Relaxed structures: Mo3SnS8

In Mo3SnS8, every S atom was replaced by Se or Te. Each began in the structure of Mo3SnS8, and the atoms and the lattice relaxed within its symmetry.

Mo3SnS8 (Pmm2), unstable to distortion according to a learned potential, relaxed in rev-vdW-DF2 (VASP):
{"group": "Pmm2", "cell": {"a": 3.242, "b": 12.115, "c": 5.837}, "sites": [["Mo", "1a", 0, 0, 0.1693], ["Mo", "1b", 0, 0.5, 0.834], ["Mo", "1d", 0.5, 0.5, 0.3339], ["S", "2g", 0, 0.1323, 0.8598], ["S", "2g", 0, 0.3743, 0.1656], ["S", "2h", 0.5, 0.1309, 0.3102], ["S", "2h", 0.5, 0.3741, 0.6655], ["Sn", "1c", 0.5, 0, 0.6605]]}

Mo3SnSe8 (Pmm2), held on the lattice of Mo3SnS8, relaxed in rev-vdW-DF2 (VASP):
{"group": "Pmm2", "cell": {"a": 3.242, "b": 12.117, "c": 5.837}, "sites": [["Mo", "1a", 0, 0, 0.1745], ["Mo", "1b", 0, 0.5, 0.8301], ["Mo", "1d", 0.5, 0.5, 0.3309], ["Se", "2g", 0, 0.1482, 0.8627], ["Se", "2g", 0, 0.3639, 0.1617], ["Se", "2h", 0.5, 0.1424, 0.3144], ["Se", "2h", 0.5, 0.3633, 0.6603], ["Sn", "1c", 0.5, 0, 0.6665]]}
